Relaxed structures: AlInSb2

A uniaxial stress strained AlInSb2 along [001]. Positive strain is tensile. The atoms and the rest of the lattice relaxed, so that the only stress is the imposed one.

AlInSb2 (P-4m2), -0.75% uniaxial strain along [001], relaxed in LDA (VASP):
{"group": "P-4m2", "cell": {"a": 4.463, "c": 6.232}, "sites": [["Al", "1a", 0, 0, 0], ["In", "1c", 0.5, 0.5, 0.5], ["Sb", "2g", 0, 0.5, 0.2343]]}

AlInSb2 (P-4m2), +0.75% uniaxial strain along [001], relaxed in LDA (VASP):
{"group": "P-4m2", "cell": {"a": 4.44, "c": 6.326}, "sites": [["Al", "1a", 0, 0, 0], ["In", "1c", 0.5, 0.5, 0.5], ["Sb", "2g", 0, 0.5, 0.2347]]}

AlInSb2 (P-4m2), +1.5% uniaxial strain along [001], relaxed in LDA (VASP):
{"group": "P-4m2", "cell": {"a": 4.428, "c": 6.374}, "sites": [["Al", "1a", 0, 0, 0], ["In", "1c", 0.5, 0.5, 0.5], ["Sb", "2g", 0, 0.5, 0.2348]]}

AlInSb2 (P-4m2), +1.5% uniaxial strain along [001], other dimensions held, relaxed in LDA (VASP):
{"group": "P-4m2", "cell": {"a": 4.451, "c": 6.374}, "sites": [["Al", "1a", 0, 0, 0], ["In", "1c", 0.5, 0.5, 0.5], ["Sb", "2g", 0, 0.5, 0.2349]]}
